Relaxed structures: ScZrTe

Films of ScZrTe were cut with (001), (100) or (101) faces. Each has the bulk's composition, and bare surfaces. Indices refer to the conventional cell of the ordered crystal (P4/nmm). The in-plane lattice was held at the bulk's, and all atoms relaxed.

ScZrTe (P4/nmm), relaxed in r2SCAN:
{"group": "P4/nmm", "origin": 2, "cell": {"a": 4.12, "c": 8.05}, "sites": [["Sc", "2c", 0.25, 0.25, 0.6379], ["Te", "2c", 0.25, 0.25, 0.2758], ["Zr", "2a", 0.25, 0.75, 0]]}

ScZrTe (P4/nmm), relaxed in PBEsol:
{"group": "P4/nmm", "origin": 2, "cell": {"a": 4.076, "c": 7.932}, "sites": [["Sc", "2c", 0.25, 0.25, 0.6403], ["Te", "2c", 0.25, 0.25, 0.2765], ["Zr", "2a", 0.25, 0.75, 0]]}

The (001) surface of ScZrTe (P4/nmm), 7.9 Å film, relaxed in r2SCAN:
6
Lattice="4.1215 0 0 0 4.1215 0 0 0 18.7321" pbc="T T F"
Te 2.061 0 6.841
Sc 0 2.061 6.985
Zr 0 0 9.366
Zr 2.061 2.061 9.366
Sc 2.061 0 11.747
Te 0 2.061 11.891

The (001) surface of ScZrTe (P4/nmm), 7.9 Å film, relaxed in PBEsol:
6
Lattice="4.0757 0 0 0 4.0757 0 0 0 18.7321" pbc="T T F"
Te 2.038 0 6.922
Sc 0 2.038 6.987
Zr 0 0 9.366
Zr 2.038 2.038 9.366
Sc 2.038 0 11.745
Te 0 2.038 11.81

The (100) surface of ScZrTe (P4/nmm), 12.2 Å film, relaxed in r2SCAN:
18
Lattice="4.1215 0 0 0 8.0407 0 0 0 23.1857" pbc="T T F"
Zr 0 0.228 6.334
Te 2.061 5.899 6.343
Sc 2.061 2.88 6.584
Zr 2.061 0.053 8.443
Te 0 2.251 8.549
Sc 0 5.201 8.459
Zr 0 0.008 10.543
Te 2.061 5.84 10.535
Sc 2.061 2.92 10.58
Sc 0 5.121 12.606
Zr 2.061 8.033 12.643
Te 0 2.201 12.651
Te 2.061 5.79 14.637
Sc 2.061 2.84 14.727
Zr 0 7.988 14.742
Sc 0 5.161 16.602
Te 0 2.141 16.843
Zr 2.061 7.813 16.851

The (100) surface of ScZrTe (P4/nmm), 12.2 Å film, relaxed in PBEsol:
18
Lattice="4.0757 0 0 0 7.9333 0 0 0 23.1857" pbc="T T F"
Zr 0 0.233 6.401
Te 2.038 5.854 6.389
Sc 2.038 2.87 6.661
Zr 2.038 0.058 8.486
Sc 0 5.146 8.481
Te 0 2.224 8.589
Te 2.038 5.76 10.539
Zr 0 0.008 10.56
Sc 2.038 2.866 10.596
Te 0 2.174 12.647
Sc 0 5.068 12.589
Zr 2.038 7.925 12.625
Te 2.038 5.71 14.597
Sc 2.038 2.788 14.705
Zr 0 7.875 14.7
Sc 0 5.063 16.525
Te 0 2.079 16.797
Zr 2.038 7.701 16.784

The (101) surface of ScZrTe (P4/nmm), 10.9 Å film, relaxed in r2SCAN:
18
Lattice="9.0355 0 0 0 4.1215 0 0 0 23.0733" pbc="T T F"
Sc 1.672 0 6.771
Zr 7.517 0 6.865
Te 4.457 0 7.631
Te 0.196 2.061 8.037
Zr 6.371 2.061 8.75
Sc 2.846 2.061 9.253
Sc 8.799 0 10.079
Zr 5.287 0 10.586
Te 2.372 0 11.433
Te 7.233 2.061 11.64
Zr 4.318 2.061 12.488
Sc 0.806 2.061 12.994
Sc 6.76 0 13.82
Zr 3.234 0 14.323
Te 0.373 0 15.037
Te 5.148 2.061 15.442
Zr 2.088 2.061 16.209
Sc 7.933 2.061 16.302

The (101) surface of ScZrTe (P4/nmm), 10.9 Å film, relaxed in PBEsol:
18
Lattice="8.919 0 0 0 4.0757 0 0 0 23.0733" pbc="T T F"
Sc 1.668 0 6.829
Zr 7.412 0 6.922
Te 4.421 0 7.667
Te 0.2 2.038 8.075
Zr 6.294 2.038 8.79
Sc 2.825 2.038 9.288
Sc 8.679 0 10.102
Zr 5.218 0 10.594
Te 2.346 0 11.433
Te 7.136 2.038 11.641
Zr 4.264 2.038 12.48
Sc 0.802 2.038 12.971
Sc 6.657 0 13.786
Zr 3.188 0 14.283
Te 0.362 0 14.998
Te 5.06 2.038 15.406
Zr 2.069 2.038 16.151
Sc 7.813 2.038 16.244
